Relaxed structures: Ni6CuAl

In Ni6CuAl, every Ni atom was replaced by Mn, Co or Pt. Each began in the structure of Ni6CuAl, and the atoms and the lattice relaxed within its symmetry.

Mn6CuAl (P4/mmm), held on the lattice of Ni6CuAl, spin-polarized, relaxed in PBEsol (VASP) (doubtful):
{"group": "P4/mmm", "cell": {"a": 3.502, "c": 7.013}, "sites": [["Al", "1a", 0, 0, 0], ["Cu", "1b", 0, 0, 0.5], ["Mn", "1c", 0.5, 0.5, 0], ["Mn", "1d", 0.5, 0.5, 0.5], ["Mn", "4i", 0, 0.5, 0.2587]]}
